Relaxed structures: LaLuO3

In LaLuO3, every Lu atom was replaced by Al, Sc or Y. Each began in the structure of LaLuO3, and the atoms and the lattice relaxed within its symmetry.

LaLuO3 (P3m1), relaxed in r2SCAN (VASP):
{"group": "P3m1", "cell": {"a": 3.766, "c": 5.944}, "sites": [["La", "1a", 0, 0, 0.2266], ["Lu", "1b", "1/3", "2/3", 0.735], ["O", "1a", 0, 0, 0.671], ["O", "1b", "1/3", "2/3", 0.371], ["O", "1c", "2/3", "1/3", 0.9963]]}

LaLuO3 (P3m1), relaxed in LDA (GPAW):
{"group": "P3m1", "cell": {"a": 3.722, "c": 5.791}, "sites": [["La", "1a", 0, 0, 0.2242], ["Lu", "1b", "1/3", "2/3", 0.7361], ["O", "1a", 0, 0, 0.6731], ["O", "1b", "1/3", "2/3", 0.371], ["O", "1c", "2/3", "1/3", 0.9957]]}

LaLuO3 (P3m1), relaxed in WC (SIESTA):
{"group": "P3m1", "cell": {"a": 3.759, "c": 5.854}, "sites": [["La", "1a", 0, 0, 0.2243], ["Lu", "1b", "1/3", "2/3", 0.736], ["O", "1a", 0, 0, 0.6732], ["O", "1b", "1/3", "2/3", 0.3702], ["O", "1c", "2/3", "1/3", 0.9963]]}

LaAlO3 (P3m1), unstable to distortion according to a learned potential, relaxed in r2SCAN (VASP):
{"group": "P3m1", "cell": {"a": 3.507, "c": 6.327}, "sites": [["Al", "1b", "1/3", "2/3", 0.6805], ["La", "1a", 0, 0, 0.1889], ["O", "1a", 0, 0, 0.7112], ["O", "1b", "1/3", "2/3", 0.4041], ["O", "1c", "2/3", "1/3", 0.0154]]}

LaAlO3 (P3m1), unstable to distortion according to a learned potential, relaxed in LDA (GPAW):
{"group": "P3m1", "cell": {"a": 3.512, "c": 5.927}, "sites": [["Al", "1b", "1/3", "2/3", 0.6972], ["La", "1a", 0, 0, 0.1917], ["O", "1a", 0, 0, 0.7114], ["O", "1b", "1/3", "2/3", 0.3993], ["O", "1c", "2/3", "1/3", 0.0005]]}

LaAlO3 (P3m1), unstable to distortion according to a learned potential, relaxed in WC (SIESTA) (doubtful: it relaxed to a cell whose proportions differ from the given one's by over 8%):
{"group": "P3m1", "cell": {"a": 3.57, "c": 5.841}, "sites": [["Al", "1b", "1/3", "2/3", 0.7047], ["La", "1a", 0, 0, 0.1958], ["O", "1a", 0, 0, 0.709], ["O", "1b", "1/3", "2/3", 0.3957], ["O", "1c", "2/3", "1/3", 0.9947]]}

LaScO3 (P3m1), unstable to distortion according to a learned potential, relaxed in r2SCAN (VASP):
{"group": "P3m1", "cell": {"a": 3.697, "c": 5.866}, "sites": [["La", "1a", 0, 0, 0.2131], ["O", "1a", 0, 0, 0.6858], ["O", "1b", "1/3", "2/3", 0.3811], ["O", "1c", "2/3", "1/3", 0.998], ["Sc", "1b", "1/3", "2/3", 0.7221]]}

LaScO3 (P3m1), unstable to distortion according to a learned potential, relaxed in WC (SIESTA):
{"group": "P3m1", "cell": {"a": 3.691, "c": 5.753}, "sites": [["La", "1a", 0, 0, 0.2125], ["O", "1a", 0, 0, 0.6872], ["O", "1b", "1/3", "2/3", 0.3803], ["O", "1c", "2/3", "1/3", 0.9952], ["Sc", "1b", "1/3", "2/3", 0.7248]]}

LaYO3 (P3m1), relaxed in WC (SIESTA):
{"group": "P3m1", "cell": {"a": 3.792, "c": 5.903}, "sites": [["La", "1a", 0, 0, 0.2302], ["O", "1a", 0, 0, 0.6656], ["O", "1b", "1/3", "2/3", 0.3664], ["O", "1c", "2/3", "1/3", 0.9976], ["Y", "1b", "1/3", "2/3", 0.7402]]}

LaScO3 (P3m1), held on the lattice of LaLuO3, relaxed in r2SCAN (VASP):
{"group": "P3m1", "cell": {"a": 3.766, "c": 5.945}, "sites": [["La", "1a", 0, 0, 0.209], ["O", "1a", 0, 0, 0.6887], ["O", "1b", "1/3", "2/3", 0.3805], ["O", "1c", "2/3", "1/3", 0.0075], ["Sc", "1b", "1/3", "2/3", 0.7143]]}

LaScO3 (P3m1), held on the lattice of LaLuO3, relaxed in PBEsol (VASP):
{"group": "P3m1", "cell": {"a": 3.748, "c": 5.873}, "sites": [["La", "1a", 0, 0, 0.2093], ["O", "1a", 0, 0, 0.6884], ["O", "1b", "1/3", "2/3", 0.3795], ["O", "1c", "2/3", "1/3", 0.0075], ["Sc", "1b", "1/3", "2/3", 0.7153]]}

LaScO3 (P3m1), held on the lattice of LaLuO3, relaxed in LDA (GPAW):
{"group": "P3m1", "cell": {"a": 3.722, "c": 5.792}, "sites": [["La", "1a", 0, 0, 0.2099], ["O", "1a", 0, 0, 0.6882], ["O", "1b", "1/3", "2/3", 0.3809], ["O", "1c", "2/3", "1/3", 0.0039], ["Sc", "1b", "1/3", "2/3", 0.7172]]}

LaScO3 (P3m1), held on the lattice of LaLuO3, relaxed in WC (SIESTA):
{"group": "P3m1", "cell": {"a": 3.759, "c": 5.854}, "sites": [["La", "1a", 0, 0, 0.2096], ["O", "1a", 0, 0, 0.6894], ["O", "1b", "1/3", "2/3", 0.3797], ["O", "1c", "2/3", "1/3", 0.0038], ["Sc", "1b", "1/3", "2/3", 0.7175]]}
